Hexagonal WTi4C5 from first principles

This crystal was built from WMo4C5 (P-6m2; itself made from MoC by substitution) by replacing Mo by Ti.

The geometry is from PBEsol (our DFT code, 420 eV cutoff) under symmetry constraints. Single-point runs followed with the hybrid HSE06 (our DFT code). Values from the machine-learned potential MACE-MPA-0 and r2SCAN (our DFT code) follow a separate relaxation.

Computing times, on virtual CPUs of a shared AMD EPYC server
Method | k-points | One run
PBEsol (our DFT code) | 13×13×3 | 30 s on 1 CPU
r2SCAN (our DFT code) | 13×13×3 | 40 s on 1 CPU
mBEEF (VASP) | 13×13×3 | not given
HSE06 (our DFT code) | 12×12×3 | 40 s on 6 CPUs
HISS (our DFT code) | 12×12×3 | 40 s on 6 CPUs
MACE-MPA-0 | n/a | under 1 s on 1 CPU
One run is the wall time to compute the 10-atom cell from scratch, at fixed geometry with those k-points, plus any analysis of its bands, orbitals and charges, which differs between methods.

A machine-learned potential finds that this structure, once disturbed, distorts and gains at least 518 meV per atom. The formation energy's elemental references include diamond-cubic C. HSE06 tends to make a metal's bands too wide and its moments too large, so a GGA is often nearer to measurement. The density of states is a broadened average over interpolated bands, and can be 20% or more from the value at the Fermi level itself.

Hexagonal, P-6m2 (No. 187), with a = 2.972 Å, c = 13.644 Å
C 2g (0, 0, 0.0976), 2g (0, 0, 0.3000), 1b (0, 0, 1/2)
Ti 2i (2/3, 1/3, 0.2041), 2i (2/3, 1/3, 0.4016)
W 1e (2/3, 1/3, 0)

Formation energy (eV/atom): PBEsol gives −0.224, MACE-MPA-0 gives −0.278, r2SCAN gives −0.299
Volume per atom (Å³): PBEsol gives 10.43, MACE-MPA-0 gives 10.66, r2SCAN gives 10.65
Bulk modulus (GPa): MACE-MPA-0 gives 274
Density of states at E_F (states/eV per atom): PBEsol gives 0.44, HSE06 gives 0.28, r2SCAN gives 0.40
Highest phonon at Γ (cm⁻¹): PBEsol gives 712, MACE-MPA-0 gives 612

It has no band gap in PBEsol, and the states at the Fermi level are mainly Ti d and W d. It has none in HSE06 or HISS either.

At 0 K, PBEsol finds it unstable, with imaginary vibration at the zone centre (down to 29i cm⁻¹).